Relaxed structures: NaOH

Films of NaOH with (010) faces were cut to different thicknesses. Each has the bulk's composition, and bare surfaces. The in-plane lattice was held at the bulk's, and all atoms relaxed.

The (010) surface of NaOH (P21/m), 6.7 Å film, relaxed in r2SCAN:
12
Lattice="5.7288 0.0375 0 -0.9564 3.2423 0 0 0 18.0601" pbc="T T F"
H 2.887 3 6.093
O 3.946 0.478 6.721
Na 0.401 0.991 6.681
H 1.317 3.089 7.75
O 0.445 2.759 8.034
Na 3.849 2.126 8.304
Na 0.924 1.154 9.757
O 4.327 0.52 10.026
H 3.455 0.191 10.31
O 0.827 2.802 11.339
Na 4.372 2.289 11.379
H 1.885 0.28 11.967

The (010) surface of NaOH (P21/m), 10.1 Å film, relaxed in r2SCAN:
18
Lattice="5.7288 0.0375 0 -0.9564 3.2423 0 0 0 21.4334" pbc="T T F"
H 2.962 3.042 6.022
O 4.011 0.489 6.684
Na 0.473 1.015 6.727
H 1.364 3.098 7.785
O 0.501 2.779 8.101
Na 3.868 2.129 8.261
H 3.333 0.173 9.834
Na 0.713 1.088 9.845
O 4.236 0.49 9.941
O 0.536 2.79 11.493
Na 4.06 2.192 11.589
H 1.44 3.107 11.6
Na 0.904 1.151 13.173
O 4.272 0.501 13.332
H 3.408 0.182 13.648
Na 4.299 2.265 14.706
O 0.761 2.791 14.749
H 1.81 0.238 15.412
